TiSiTa2C4 (P2/m)

TiSiTa2C4 was derived from TiAlTa2C4 (P2/m; itself made from TiTaC2 by substitution) by replacing Al by Si.

r2SCAN: meta-GGA DFT (our DFT code), gave the structure
PBEsol: plane-wave DFT (our DFT code), relaxed for itself

Computing times, on virtual CPUs of a shared AMD EPYC server
Method | k-points | One run
r2SCAN (our DFT code) | 8×12×7 | 68 s on 1 CPU
PBEsol (our DFT code) | 8×12×7 | 51 s on 1 CPU
r2SCAN+D3(BJ)+SOC (our DFT code) | 8×12×7 | 92 s on 2 CPUs
HSE06 (our DFT code) | 7×10×6 | 49 s on 4 CPUs
HSEsol (our DFT code) | 7×10×6 | 50 s on 4 CPUs
PBEsol+DMFT (w2dynamics) | 12×8×8 | not given
One run is the wall time to compute the 8-atom cell from scratch, at fixed geometry with those k-points, plus any analysis of its bands, orbitals and charges, which differs between methods. DMFT's k-points and times are for primitive cells, which can have fewer atoms, and one run covers its bands and all the iterations of its loop.

The formation energy's elemental references include diamond-cubic C. The resistivity is only the part that phonons cause in a perfect, ordered crystal, by the Boltzmann equation with harmonic phonons and no thermal expansion. In tests, half of 74 compounds measured 1.1 to 2 times r2SCAN's value, or 1.2 to 2.1 times PBEsol's, in part from their defects. A quarter measured more, carbides often several times as much, and a few about a third less than was computed. Spin-orbit coupling is left out, and can matter with Ta: in tests with Ta, W, Re, Ir and Pt, leaving it out put the resistivity 4 to 36% low. The mean over directions is the inverse of the mean conductivity, and is near a polycrystal's value.

The crystal is monoclinic (P2/m). Its primitive cell in fractional coordinates:
a, b, c = 5.372, 3.04, 5.34 Å; α, β, γ = 90°, 110°, 90°
C 0.7405 0 0.2525
C 0.2595 0 0.7475
C 0.7265 0.5 0.7284
C 0.2735 0.5 0.2716
Si 0.5 0 0.5
Ti 0.5 0.5 0
Ta 0 0 0
Ta 0 0.5 0.5

Property | Method and value
Formation energy (eV/atom) | r2SCAN gives −0.362, PBEsol gives −0.333
Volume per atom (Å³) | r2SCAN gives 10.24, PBEsol gives 10.10
Resistivity from phonons at 300 K (mean over directions), in μΩ cm | r2SCAN gives 24.6, PBEsol gives 19.8
Bulk modulus (GPa) | PBEsol gives 289

It has no band gap in r2SCAN, and the states at the Fermi level are mainly Ta d and Ti d. It has none in HSE06 or HSEsol either. VdW-DF2 in the program VASP disagrees on the volume per atom, giving 10.98 Å³. Dynamical mean-field theory (PBEsol+DMFT in w2dynamics; U = 3.7 eV and J = 0.57 eV on Ti d) describes the paramagnet at 600 K. Such results depend on U and J. The paramagnet is a Fermi liquid. It has a mass enhancement of 1.0 and no large unscreened d moment.

At 0 K, r2SCAN finds no imaginary vibration in a supercell of 128 atoms.